Si3V2CN4 (R-3m)

Si3V2CN4 was derived from Ti3V2CN4 (R-3m; itself made from TiN by substitution) by replacing Ti by Si.

Method
The geometry is from LDA (VASP, 520 eV cutoff) under symmetry constraints. Values from the machine-learned potential PET-OMat-S follow a separate relaxation.

Computing times, on virtual CPUs of a shared server
Method | k-points | One run
LDA (VASP) | 13×13×13 | 1.8 min on 4 CPUs
PET-OMat-S | n/a | under 1 s on 1 CPU
One run is the wall time to compute the 10-atom cell from scratch, at fixed geometry with those k-points, plus any analysis of its bands, orbitals and charges, which differs between methods.

A machine-learned potential finds that this structure, once disturbed, distorts and gains at least 432 meV per atom. The formation energy's elemental references include diamond-cubic C. The density of states is a broadened average over interpolated bands, and can be 20% or more from the value at the Fermi level itself.

Structure
The crystal is trigonal (R-3m). Its primitive cell in POSCAR format:
Si3V2CN4
1.0
2.8494 0 0
1.4247 0 -2.4676
-1.4247 12.253 0.8225
C N Si V
1 4 3 2
Direct
0.5 0.5 0.5
0.0898 0.0898 0.2695
0.6951 0.6951 0.0853
0.3049 0.3049 0.9147
0.9102 0.9102 0.7305
0.4015 0.4015 0.2045
0 0 0
0.5985 0.5985 0.7955
0.8045 0.8045 0.4136
0.1955 0.1955 0.5864

Stability
At 0 K, PET-OMat-S finds it unstable, with imaginary vibration at the zone centre (down to 110i cm⁻¹).

Properties
Formation energy (eV/atom): LDA gives −0.649, PET-OMat-S gives −0.358
Volume per atom (Å³): LDA gives 8.62, PET-OMat-S gives 9.08
Density of states at E_F (states/eV per atom): LDA gives 0.41

It has no band gap in LDA, and the states at the Fermi level are mainly V d.